Crystal record: CaMg2AsP (P-3m1)

This crystal was derived from CaMg2As2 (P-3m1) by making a 2 + 2 superlattice of As and P (0001) planes.

How was it computed?
The geometry is from r2SCAN (VASP, 450 eV cutoff) under symmetry constraints. Single-point runs followed with the hybrid HSE06 (VASP).

Computing times, on virtual CPUs of a shared Intel Xeon server
Method | k-points | One run
r2SCAN (VASP) | 7×7×2 | not given
GLLB-SC (GPAW) | 7×7×2 | 2.4 min on 2 CPUs
HSE06 (VASP) | 4×4×1 | not given
One run is the wall time to compute the 10-atom cell from scratch, at fixed geometry with those k-points, plus any analysis of its bands, orbitals and charges, which differs between methods.

The formation energy's elemental references include orthorhombic P. For the thermal conductivity, force constants were fitted to randomly displaced supercells, with k-meshes of their own, for the phonons' Boltzmann equation with three-phonon, four-phonon and isotope scattering. The crystal is perfect, ordered and at its 0 K volume, and conduction and scattering by electrons are left out. With r2SCAN or PBEsol, half of about 90 measured crystals came within a fifth and nine in ten within a factor of 2, not counting the softest and most anharmonic, for which no value is given. Where no program gave Born charges under r2SCAN, PBEsol's were used, which in eleven tests changed a value by up to 4%. A random alloy can conduct several times less than an ordered one, and tens of times less if its masses differ widely. A learned potential lacks long-range dipole forces, and is typically 10 to 25% from DFT.

Where are the atoms?
data_CaMg2AsP
_symmetry_space_group_name_H-M 'P-3m1'
_symmetry_Int_Tables_number 164
_cell_length_a 4.287
_cell_length_b 4.287
_cell_length_c 14.072
_cell_angle_alpha 90
_cell_angle_beta 90
_cell_angle_gamma 120
loop_
_atom_site_label
_atom_site_fract_x
_atom_site_fract_y
_atom_site_fract_z
Mg1 0.3333 0.6667 0.1876
Mg2 0.6667 0.3333 0.3216
Ca1 0 0 0
Ca2 0 0 0.5
P1 0.3333 0.6667 0.3753
As1 0.6667 0.3333 0.128

What is known of its stability?
At 0 K, r2SCAN finds no imaginary vibration at the zone centre.

What does the calculation predict?
Band gap (eV): r2SCAN gives 1.70, HSE06 gives 2.00
Formation energy (eV/atom): r2SCAN gives −1.138
Volume per atom (Å³): r2SCAN gives 22.39
Mean lattice thermal conductivity at 300 K (W/(m K)): r2SCAN gives 6.01

In r2SCAN the gap is indirect; the valence edge is mainly As p and P p. GLLB-SC in the program GPAW disagrees on the band gap, giving 2.75 eV. PBEsol in the program VASP disagrees on the band gap, giving 1.18 eV.